Relaxed structures: Al4C3

Biaxial strain was applied to Al4C3 in the (0001) plane. Positive strain is tensile. The atoms and the rest of the lattice relaxed, so that the only stress is the imposed one.

Al4C3 (R-3m), -1% biaxial strain in the (0001) plane, relaxed in PBEsol (Quantum ESPRESSO):
{"group": "R-3m", "cell": {"a": 3.304, "c": 25.058}, "sites": [["Al", "6c", 0, 0, 0.1299], ["Al", "6c", 0, 0, 0.2935], ["C", "3a", 0, 0, 0], ["C", "6c", 0, 0, 0.2169]]}

Al4C3 (R-3m), -1% biaxial strain in the (0001) plane, relaxed in PBE (VASP):
{"group": "R-3m", "cell": {"a": 3.32, "c": 25.195}, "sites": [["Al", "6c", 0, 0, 0.1299], ["Al", "6c", 0, 0, 0.2935], ["C", "3a", 0, 0, 0], ["C", "6c", 0, 0, 0.217]]}
